Relaxed structures: LiScS2

A uniaxial stress strained LiScS2 along [1-100]. Positive strain is tensile. Indices refer to the conventional cell of the ordered crystal (R-3m). On the cubic axes of the simpler crystal in which Li and Sc aren't told apart, [1-100] is of the type <211>. The atoms and the rest of the lattice relaxed, so that the only stress is the imposed one.

LiScS2 (R-3m), relaxed in PBEsol (Quantum ESPRESSO):
{"group": "R-3m", "cell": {"a": 3.646, "c": 17.979}, "sites": [["Li", "3a", 0, 0, 0], ["S", "6c", 0, 0, 0.2474], ["Sc", "3b", 0, 0, 0.5]]}

LiScS2 (R-3m), +0.75% uniaxial strain along [1-100], relaxed in PBEsol (Quantum ESPRESSO):
{"group": "C2/m", "cell": {"a": 6.363, "b": 3.641, "c": 6.347, "beta": 109.51}, "sites": [["Li", "2a", 0, 0, 0], ["S", "4i", 0.2478, 0, 0.742], ["Sc", "2d", 0, 0.5, 0.5]]}

LiScS2 (R-3m), +1.5% uniaxial strain along [1-100], relaxed in PBEsol (Quantum ESPRESSO):
{"group": "C2/m", "cell": {"a": 6.411, "b": 3.636, "c": 6.343, "beta": 109.69}, "sites": [["Li", "2a", 0, 0, 0], ["S", "4i", 0.2481, 0, 0.7417], ["Sc", "2d", 0, 0.5, 0.5]]}

LiScS2 (R-3m), +2.25% uniaxial strain along [1-100], relaxed in PBEsol (Quantum ESPRESSO):
{"group": "C2/m", "cell": {"a": 6.458, "b": 3.631, "c": 6.34, "beta": 109.89}, "sites": [["Li", "2a", 0, 0, 0], ["S", "4i", 0.2485, 0, 0.7415], ["Sc", "2d", 0, 0.5, 0.5]]}

LiScS2 (R-3m), +2.25% uniaxial strain along [1-100], other dimensions held, relaxed in PBEsol (Quantum ESPRESSO):
{"group": "C2/m", "cell": {"a": 6.458, "b": 3.646, "c": 6.368, "beta": 109.76}, "sites": [["Li", "2a", 0, 0, 0], ["S", "4i", 0.2479, 0, 0.7403], ["Sc", "2d", 0, 0.5, 0.5]]}
